Relaxed structures: Ga2Al2SiO8

Biaxial strain was applied to Ga2Al2SiO8 in the (001) plane. Positive strain is tensile. Indices refer to the conventional cell of the ordered crystal (Cm). The atoms and the rest of the lattice relaxed, so that the only stress is the imposed one.

Ga2Al2SiO8 (Cm), -0.75% biaxial strain in the (001) plane, relaxed in r2SCAN (VASP):
{"group": "Cm", "cell": {"a": 11.972, "b": 2.879, "c": 9.203, "beta": 125.7}, "sites": [["Al", "2a", 0.2423, 0, 0.638], ["Al", "2a", 0.4646, 0, 0.2805], ["Ga", "2a", 0.042, 0.5, 0.7251], ["Ga", "2a", 0.2585, 0.5, 0.3561], ["O", "2a", 0.0564, 0.5, 0.9343], ["O", "2a", 0.1203, 0, 0.7007], ["O", "2a", 0.1425, 0.5, 0.4648], ["O", "2a", 0.1505, 0, 0.2063], ["O", "2a", 0.3432, 0.5, 0.7863], ["O", "2a", 0.3531, 0, 0.5405], ["O", "2a", 0.3919, 0.5, 0.299], ["O", "2a", 0.4401, 0, 0.0711], ["Si", "2a", 0.4947, 0.5, 0.9972]]}

Ga2Al2SiO8 (Cm), -0.75% biaxial strain in the (001) plane, relaxed in PBEsol (VASP):
{"group": "Cm", "cell": {"a": 11.982, "b": 2.885, "c": 9.213, "beta": 125.56}, "sites": [["Al", "2a", 0.2423, 0, 0.638], ["Al", "2a", 0.4653, 0, 0.2808], ["Ga", "2a", 0.0414, 0.5, 0.7247], ["Ga", "2a", 0.2586, 0.5, 0.3558], ["O", "2a", 0.0572, 0.5, 0.9348], ["O", "2a", 0.1199, 0, 0.7013], ["O", "2a", 0.143, 0.5, 0.4659], ["O", "2a", 0.1504, 0, 0.2074], ["O", "2a", 0.3432, 0.5, 0.7859], ["O", "2a", 0.353, 0, 0.54], ["O", "2a", 0.3914, 0.5, 0.2983], ["O", "2a", 0.4396, 0, 0.0699], ["Si", "2a", 0.4947, 0.5, 0.997]]}

Ga2Al2SiO8 (Cm), +0.75% biaxial strain in the (001) plane, relaxed in r2SCAN (VASP):
{"group": "Cm", "cell": {"a": 12.153, "b": 2.923, "c": 9.176, "beta": 126.21}, "sites": [["Al", "2a", 0.0357, 0.5, 0.7177], ["Al", "2a", 0.2578, 0.5, 0.3608], ["Ga", "2a", 0.2418, 0, 0.645], ["Ga", "2a", 0.4579, 0, 0.2768], ["O", "2a", 0.0558, 0.5, 0.9252], ["O", "2a", 0.1069, 0, 0.6999], ["O", "2a", 0.1477, 0.5, 0.4596], ["O", "2a", 0.1586, 0, 0.2122], ["O", "2a", 0.3472, 0.5, 0.7955], ["O", "2a", 0.3571, 0, 0.5352], ["O", "2a", 0.3808, 0.5, 0.2998], ["O", "2a", 0.4476, 0, 0.0696], ["Si", "2a", 0.005, 0, 0.0027]]}

Ga2Al2SiO8 (Cm), +0.75% biaxial strain in the (001) plane, relaxed in PBEsol (VASP):
{"group": "Cm", "cell": {"a": 12.164, "b": 2.929, "c": 9.177, "beta": 126.03}, "sites": [["Al", "2a", 0.2424, 0, 0.6395], ["Al", "2a", 0.4652, 0, 0.2832], ["Ga", "2a", 0.041, 0.5, 0.7219], ["Ga", "2a", 0.2581, 0.5, 0.3544], ["O", "2a", 0.0527, 0.5, 0.9302], ["O", "2a", 0.1185, 0, 0.7002], ["O", "2a", 0.1435, 0.5, 0.4658], ["O", "2a", 0.1531, 0, 0.2051], ["O", "2a", 0.3412, 0.5, 0.7878], ["O", "2a", 0.352, 0, 0.5399], ["O", "2a", 0.393, 0.5, 0.3004], ["O", "2a", 0.4443, 0, 0.0744], ["Si", "2a", 0.4951, 0.5, 0.9972]]}

Ga2Al2SiO8 (Cm), +1.5% biaxial strain in the (001) plane, relaxed in r2SCAN (VASP):
{"group": "Cm", "cell": {"a": 12.243, "b": 2.945, "c": 9.165, "beta": 126.47}, "sites": [["Al", "2a", 0.2421, 0, 0.6397], ["Al", "2a", 0.4643, 0, 0.283], ["Ga", "2a", 0.042, 0.5, 0.7224], ["Ga", "2a", 0.2582, 0.5, 0.3542], ["O", "2a", 0.0506, 0.5, 0.9288], ["O", "2a", 0.1188, 0, 0.7003], ["O", "2a", 0.143, 0.5, 0.4651], ["O", "2a", 0.1536, 0, 0.2038], ["O", "2a", 0.3408, 0.5, 0.7884], ["O", "2a", 0.352, 0, 0.5402], ["O", "2a", 0.3936, 0.5, 0.3004], ["O", "2a", 0.446, 0, 0.0763], ["Si", "2a", 0.4951, 0.5, 0.9974]]}

Ga2Al2SiO8 (Cm), +1.5% biaxial strain in the (001) plane, relaxed in PBEsol (VASP):
{"group": "Cm", "cell": {"a": 12.254, "b": 2.951, "c": 9.167, "beta": 126.31}, "sites": [["Al", "2a", 0.2422, 0, 0.64], ["Al", "2a", 0.465, 0, 0.2838], ["Ga", "2a", 0.0411, 0.5, 0.7212], ["Ga", "2a", 0.2581, 0.5, 0.3539], ["O", "2a", 0.0511, 0.5, 0.9288], ["O", "2a", 0.118, 0, 0.7002], ["O", "2a", 0.1435, 0.5, 0.466], ["O", "2a", 0.154, 0, 0.2045], ["O", "2a", 0.3405, 0.5, 0.7884], ["O", "2a", 0.3517, 0, 0.5398], ["O", "2a", 0.3933, 0.5, 0.3002], ["O", "2a", 0.4461, 0, 0.076], ["Si", "2a", 0.4953, 0.5, 0.9973]]}

Ga2Al2SiO8 (Cm), +1.5% biaxial strain in the (001) plane, other dimensions held, relaxed in r2SCAN (VASP):
{"group": "Cm", "cell": {"a": 12.243, "b": 2.945, "c": 9.235, "beta": 126.35}, "sites": [["Al", "2a", 0.2419, 0, 0.6397], ["Al", "2a", 0.4648, 0, 0.2828], ["Ga", "2a", 0.0414, 0.5, 0.7225], ["Ga", "2a", 0.2584, 0.5, 0.3544], ["O", "2a", 0.0506, 0.5, 0.9287], ["O", "2a", 0.1181, 0, 0.6999], ["O", "2a", 0.1431, 0.5, 0.4655], ["O", "2a", 0.1535, 0, 0.2039], ["O", "2a", 0.3409, 0.5, 0.7885], ["O", "2a", 0.3518, 0, 0.5398], ["O", "2a", 0.394, 0.5, 0.3003], ["O", "2a", 0.4462, 0, 0.0766], ["Si", "2a", 0.4951, 0.5, 0.9974]]}

Ga2Al2SiO8 (Cm), +1.5% biaxial strain in the (001) plane, other dimensions held, relaxed in PBEsol (VASP):
{"group": "Cm", "cell": {"a": 12.254, "b": 2.951, "c": 9.241, "beta": 126.2}, "sites": [["Al", "2a", 0.242, 0, 0.6399], ["Al", "2a", 0.4656, 0, 0.2836], ["Ga", "2a", 0.0405, 0.5, 0.7214], ["Ga", "2a", 0.2583, 0.5, 0.354], ["O", "2a", 0.051, 0.5, 0.9286], ["O", "2a", 0.1173, 0, 0.6998], ["O", "2a", 0.1438, 0.5, 0.4664], ["O", "2a", 0.154, 0, 0.2045], ["O", "2a", 0.3407, 0.5, 0.7886], ["O", "2a", 0.3515, 0, 0.5394], ["O", "2a", 0.3938, 0.5, 0.3003], ["O", "2a", 0.4463, 0, 0.0762], ["Si", "2a", 0.4953, 0.5, 0.9973]]}
